Computed properties of Ti2CoNiSi2 (Pmc21)

Ti2CoNiSi2 was derived from TiCoSi (Pnma) by replacing 50% of the Co by Ni in an ordered pattern.

How was it computed?
r2SCAN: meta-GGA DFT (VASP), gave the structure
PBEsol: plane-wave DFT (VASP), relaxed for itself
PET-OMat-S: machine-learned potential, relaxed for itself

Computing times, on virtual CPUs of a shared Intel Xeon server
Method | k-points | One run
r2SCAN (VASP) | 5×9×5 | not given
r2SCAN (GPAW) | 5×9×5 | 5 min on 8 CPUs
PBEsol (VASP) | 5×9×5 | not given
OFR2 (VASP) | 5×9×5 | not given
r2SCAN+rVV10 (VASP) | 5×9×5 | not given
PET-OMat-S | n/a | under 1 s on 1 CPU
One run is the wall time to compute the 12-atom cell from scratch, at fixed geometry with those k-points, plus any analysis of its bands, orbitals and charges, which differs between methods.

The properties listed below are for a state with no moment on Co or Ni. The density of states is a broadened average over interpolated bands, and can be 20% or more from the value at the Fermi level itself.

Where are the atoms?
data_Ti2CoNiSi2
_symmetry_space_group_name_H-M 'Pmc21'
_symmetry_Int_Tables_number 26
_cell_length_a 3.648
_cell_length_b 6.919
_cell_length_c 6.124
_cell_angle_alpha 90
_cell_angle_beta 90
_cell_angle_gamma 90
loop_
_atom_site_label
_atom_site_fract_x
_atom_site_fract_y
_atom_site_fract_z
Si1 0.5 0.1283 0.2286
Si2 0 0.6363 0.2699
Ti1 0.5 0.4335 0.4786
Ti2 0 0.0641 0.5173
Co1 0.5 0.1887 0.8606
Ni1 0 0.3141 0.145

What does the calculation predict?
Formation energy (eV/atom): r2SCAN gives −0.814, PBEsol gives −0.892, PET-OMat-S gives −0.815
Volume per atom (Å³): r2SCAN gives 12.88, PBEsol gives 12.71, PET-OMat-S gives 13.11
Bulk modulus (GPa): PET-OMat-S gives 169
Density of states within 0.4 eV of E_F (states/eV per atom): r2SCAN gives 0.68, PBEsol gives 0.73

It has no band gap in r2SCAN, and the states at the Fermi level are mainly Ti d and Co d.

What is known of its stability?
At 0 K, PET-OMat-S finds no imaginary vibration in a supercell of 24 atoms. Its r2SCAN energy of mixing from TiCoSi and TiNiSi in the Pnma structure is +10 meV/atom.